CAsF5N2OTe2 (P21/c)

CAsF5N2OTe2 was derived from CAsF5N2OS2 (P21/c) by replacing S by Te.

HSE06+D3: hybrid DFT (VASP), gave the structure
r2SCAN+D3(BJ): meta-GGA DFT (our DFT code), relaxed for itself
SevenNet-0+D3(BJ): machine-learned potential, relaxed for itself

Computing times, on virtual CPUs of a shared AMD EPYC server
Method | k-points | One run
HSE06+D3 (VASP) | 2×2×2 | not given
r2SCAN+D3(BJ) (our DFT code) | 3×2×3 | 1.8 min on 4 CPUs
r2SCAN+rVV10 (our DFT code) | 3×2×3 | 33 s on 4 CPUs
HISS (our DFT code) | 2×2×2 | 96 s on 6 CPUs
SevenNet-0+D3(BJ) | n/a | under 1 s on 1 CPU
One run is the wall time to compute the 48-atom cell from scratch, at fixed geometry with those k-points, plus any analysis of its bands, orbitals and charges, which differs between methods. Semilocal runs correct the energies, forces and stresses of HSE06+D3 (VASP) and HISS (our DFT code) for a coarse k-mesh, and a single run's time leaves them out.

Spin-orbit coupling is left out of the properties listed below, though the crystal holds Te. The formation energy's elemental references include diamond-cubic C. HSE06+D3 (VASP): In tests on layered crystals, this functional mostly had a layer's own lattice within 1%, but put the layers 2 to 3% too far apart. The HSE06+D3 k-mesh is coarse, which can put its gap about 0.05 eV off.

The crystal is monoclinic, P21/c (No. 14), with a = 8.270 Å, b = 10.896 Å, c = 10.228 Å, β = 118.6°. Its sites are C 4e (0.001, 0.1700, 0.1756); N 4e (0.131, 0.0665, 0.4656), 4e (0.161, 0.2199, 0.2515); O 4e (0.903, 0.2008, 0.0333); F 4e (0.599, 0.1228, 0.0115), 4e (0.501, 0.4461, 0.2540), 4e (0.601, 0.2339, 0.3267), 4e (0.204, 0.8771, 0.2245), 4e (0.209, 0.0212, 0.0377); Te 4e (0.097, 0.5481, 0.2143), 4e (0.308, 0.1754, 0.4609); As 4e (0.301, 0.8769, 0.1068).

At 0 K, rVV10 in our DFT code finds no imaginary vibration at the zone centre.

Property | Method and value
Band gap (eV) | HSE06+D3 gives 2.29, r2SCAN+D3(BJ) gives 1.56
Formation energy (eV/atom) | r2SCAN+D3(BJ) gives −1.074, SevenNet-0+D3(BJ) gives −0.978
Volume per atom (Å³) | HSE06+D3 gives 16.86, r2SCAN+D3(BJ) gives 16.07, SevenNet-0+D3(BJ) gives 15.17
Bulk modulus (GPa) | SevenNet-0+D3(BJ) gives 14

In HSE06+D3 the conduction edge is mainly Te p and N p.